Relaxed structures: Pb2HfNbO6

In Pb2HfNbO6, every Nb atom was replaced by Ti or Sn. Each began in the structure of Pb2HfNbO6, and the atoms and the lattice relaxed within its symmetry.

Pb2HfNbO6 (P4/mmm), unstable to distortion according to a learned potential, relaxed in LDA (GPAW):
{"group": "P4/mmm", "cell": {"a": 4.04, "c": 8.079}, "sites": [["Hf", "1c", 0.5, 0.5, 0], ["Nb", "1d", 0.5, 0.5, 0.5], ["O", "2e", 0, 0.5, 0.5], ["O", "2f", 0, 0.5, 0], ["O", "2h", 0.5, 0.5, 0.2555], ["Pb", "2g", 0, 0, 0.2483]]}
